Magnetic moments of Sc2Fe3NiSi4 (Pma2)

The starting structure is that of ScFe2Si2 (Pma2), with the Fe on one of its sites replaced by Ni.

VASP relaxed the atoms and the lattice in PBE, with PBE PAW potentials (Si, Sc_sv, Fe_pv, Ni_pv), a 520 eV cutoff, Gaussian smearing of 0.1 eV and 5×4×4 k-points along the computed cell's own vectors. The spins are collinear and spin–orbit coupling is left out, so no moment has an orbital part. An atom's moment is the part within a sphere round it, so the atoms' moments needn't add up to the cell's. In a test, such moments on V to Ni lay typically 0.2 to 0.4 μB from measured ordered moments. In a test, a search of spin orders like the one below ended with antiparallel spins for three in four known antiferromagnets, and with parallel ones for seven in eight ferromagnets.

Computing times, on virtual CPUs of a shared server
Method | k-points | Work | Runs | Total CPU time
PBE (VASP) | 5×4×4 | 1 cell of 20 atoms, relaxed | 3 | 2.7 h
A total includes any relaxation, mostly from another method's geometry, and further runs for band edges, spin states, other properties or references, whose cells and meshes can differ.

The PBE formation energy is against the pure elements, each relaxed by the same method, and has no fitted corrections. In a test on known compounds, such values lay typically 0.05 eV per atom from measured enthalpies, and over 0.18 in one case of ten. It doesn't show whether the crystal is stable against other compounds.

Property | Method and value
Net spin moment of the 20-atom cell | PBE gives 2.70 μB
Formation energy | PBE gives −0.706 eV/atom
Volume | PBE gives 13.15 Å³ per atom

In PBE the state given has parallel spins, and no gap or one of under 0.1 eV. Its spins started with sizes of 3 μB on Fe and 1.5 μB on Ni. The crystal was first relaxed from a start with parallel spins, and one other pattern of signs was then tried at that geometry. The first state is the one given. The other had antiparallel spins that cancel, and lay 49 meV per atom of Fe above it. An order that wasn't tried may lie lower. The relaxation kept the symmetry of the atoms and their starting spins. Any distortions of under 0.02 Å were then averaged out.

The crystal is orthorhombic (Pma2). Its 20-atom cell in POSCAR format:
Sc2Fe3NiSi4
1.0
5.0134 0 0
0 7.0378 0
0 0 7.4516
Si Sc Fe Ni
8 4 6 2
Direct
0.25 0.297 0.4147
0.75 0.1985 0.5862
0.25 0.8015 0.5862
0.75 0.703 0.4147
0.5 0.5 0.9503
0 0 0.0504
0.5 0 0.0504
0 0.5 0.9503
0.25 0.6584 0.2469
0.75 0.8429 0.7525
0.25 0.1571 0.7525
0.75 0.3416 0.2469
0.25 0.2632 0.1136
0.75 0.2367 0.8869
0.25 0.7633 0.8869
0.75 0.7368 0.1136
0 0 0.3866
0.5 0 0.3866
0.5 0.5 0.6118
0 0.5 0.6118

Spin moments in μB, in the same order of atoms:
PBE: −0.02 −0.02 −0.02 −0.02 0.00 0.00 0.00 0.00 −0.03 −0.03 −0.03 −0.03 0.21 −0.08 −0.08 0.21 1.45 1.45 −0.02 −0.02